Relaxed structures: ScAl4N5

A uniaxial stress strained ScAl4N5 along [100]. Positive strain is tensile. Indices refer to the conventional cell of the ordered crystal (I-4m2). The atoms and the rest of the lattice relaxed, so that the only stress is the imposed one.

ScAl4N5 (I-4m2), relaxed in rVV10 (Quantum ESPRESSO):
{"group": "I-4m2", "cell": {"a": 3.189, "c": 22.698}, "sites": [["Al", "4e", 0, 0, 0.2023], ["Al", "4e", 0, 0, 0.3932], ["N", "2c", 0, 0.5, 0.25], ["N", "4f", 0, 0.5, 0.0589], ["N", "4f", 0, 0.5, 0.6547], ["Sc", "2a", 0, 0, 0]]}

ScAl4N5 (I-4m2), -0.75% uniaxial strain along [100], relaxed in r2SCAN (VASP):
{"group": "Imm2", "cell": {"a": 3.131, "b": 3.151, "c": 22.555}, "sites": [["Al", "2b", 0, 0.5, 0.2024], ["Al", "2b", 0, 0.5, 0.3926], ["Al", "2b", 0, 0.5, 0.6073], ["Al", "2b", 0, 0.5, 0.7974], ["N", "2a", 0, 0, 0.1551], ["N", "2a", 0, 0, 0.345], ["N", "2a", 0, 0, 0.5597], ["N", "2a", 0, 0, 0.7501], ["N", "2a", 0, 0, 0.9405], ["Sc", "2b", 0, 0.5, 0.9999]]}

ScAl4N5 (I-4m2), -0.75% uniaxial strain along [100], relaxed in PBEsol (VASP):
{"group": "Imm2", "cell": {"a": 3.133, "b": 3.154, "c": 22.555}, "sites": [["Al", "2b", 0, 0.5, 0.2023], ["Al", "2b", 0, 0.5, 0.3931], ["Al", "2b", 0, 0.5, 0.6068], ["Al", "2b", 0, 0.5, 0.7975], ["N", "2a", 0, 0, 0.1548], ["N", "2a", 0, 0, 0.3453], ["N", "2a", 0, 0, 0.5589], ["N", "2a", 0, 0, 0.7501], ["N", "2a", 0, 0, 0.9413], ["Sc", "2b", 0, 0.5, 0.9999]]}

ScAl4N5 (I-4m2), -1.5% uniaxial strain along [100], relaxed in r2SCAN (VASP):
{"group": "Imm2", "cell": {"a": 3.107, "b": 3.148, "c": 22.656}, "sites": [["Al", "2a", 0, 0, 0.2023], ["Al", "2a", 0, 0, 0.3926], ["Al", "2a", 0, 0, 0.6071], ["Al", "2a", 0, 0, 0.7973], ["N", "2b", 0, 0.5, 0.1552], ["N", "2b", 0, 0.5, 0.3451], ["N", "2b", 0, 0.5, 0.5597], ["N", "2b", 0, 0.5, 0.7502], ["N", "2b", 0, 0.5, 0.9407], ["Sc", "2a", 0, 0, 0.9998]]}

ScAl4N5 (I-4m2), -1.5% uniaxial strain along [100], relaxed in PBEsol (VASP):
{"group": "Imm2", "cell": {"a": 3.11, "b": 3.15, "c": 22.662}, "sites": [["Al", "2b", 0, 0.5, 0.2022], ["Al", "2b", 0, 0.5, 0.3931], ["Al", "2b", 0, 0.5, 0.6066], ["Al", "2b", 0, 0.5, 0.7975], ["N", "2a", 0, 0, 0.1549], ["N", "2a", 0, 0, 0.3455], ["N", "2a", 0, 0, 0.559], ["N", "2a", 0, 0, 0.7502], ["N", "2a", 0, 0, 0.9414], ["Sc", "2b", 0, 0.5, 0.9998]]}

ScAl4N5 (I-4m2), -2.25% uniaxial strain along [100], relaxed in r2SCAN (VASP):
{"group": "Imm2", "cell": {"a": 3.083, "b": 3.145, "c": 22.754}, "sites": [["Al", "2a", 0, 0, 0.2022], ["Al", "2a", 0, 0, 0.3926], ["Al", "2a", 0, 0, 0.607], ["Al", "2a", 0, 0, 0.7973], ["N", "2b", 0, 0.5, 0.1552], ["N", "2b", 0, 0.5, 0.3453], ["N", "2b", 0, 0.5, 0.5597], ["N", "2b", 0, 0.5, 0.7502], ["N", "2b", 0, 0.5, 0.9408], ["Sc", "2a", 0, 0, 0.9996]]}

ScAl4N5 (I-4m2), -2.25% uniaxial strain along [100], relaxed in PBEsol (VASP):
{"group": "Imm2", "cell": {"a": 3.086, "b": 3.147, "c": 22.764}, "sites": [["Al", "2b", 0, 0.5, 0.2021], ["Al", "2b", 0, 0.5, 0.393], ["Al", "2b", 0, 0.5, 0.6065], ["Al", "2b", 0, 0.5, 0.7974], ["N", "2a", 0, 0, 0.1549], ["N", "2a", 0, 0, 0.3456], ["N", "2a", 0, 0, 0.559], ["N", "2a", 0, 0, 0.7502], ["N", "2a", 0, 0, 0.9416], ["Sc", "2b", 0, 0.5, 0.9996]]}

ScAl4N5 (I-4m2), -2.25% uniaxial strain along [100], relaxed in rVV10 (Quantum ESPRESSO):
{"group": "Imm2", "cell": {"a": 3.117, "b": 3.18, "c": 22.995}, "sites": [["Al", "2a", 0, 0, 0.202], ["Al", "2a", 0, 0, 0.3932], ["Al", "2a", 0, 0, 0.6064], ["Al", "2a", 0, 0, 0.7975], ["N", "2b", 0, 0.5, 0.1548], ["N", "2b", 0, 0.5, 0.3456], ["N", "2b", 0, 0.5, 0.559], ["N", "2b", 0, 0.5, 0.7502], ["N", "2b", 0, 0.5, 0.9415], ["Sc", "2a", 0, 0, 0.9997]]}

ScAl4N5 (I-4m2), -2.25% uniaxial strain along [100], other dimensions held, relaxed in r2SCAN (VASP):
{"group": "Imm2", "cell": {"a": 3.083, "b": 3.154, "c": 22.45}, "sites": [["Al", "2b", 0, 0.5, 0.2022], ["Al", "2b", 0, 0.5, 0.3924], ["Al", "2b", 0, 0.5, 0.6071], ["Al", "2b", 0, 0.5, 0.7972], ["N", "2a", 0, 0, 0.1554], ["N", "2a", 0, 0, 0.3452], ["N", "2a", 0, 0, 0.5599], ["N", "2a", 0, 0, 0.7503], ["N", "2a", 0, 0, 0.9407], ["Sc", "2b", 0, 0.5, 0.9996]]}

ScAl4N5 (I-4m2), -2.25% uniaxial strain along [100], other dimensions held, relaxed in PBEsol (VASP):
{"group": "Imm2", "cell": {"a": 3.086, "b": 3.157, "c": 22.445}, "sites": [["Al", "2a", 0, 0, 0.202], ["Al", "2a", 0, 0, 0.3928], ["Al", "2a", 0, 0, 0.6066], ["Al", "2a", 0, 0, 0.7973], ["N", "2b", 0, 0.5, 0.1551], ["N", "2b", 0, 0.5, 0.3456], ["N", "2b", 0, 0.5, 0.5593], ["N", "2b", 0, 0.5, 0.7503], ["N", "2b", 0, 0.5, 0.9415], ["Sc", "2a", 0, 0, 0.9996]]}
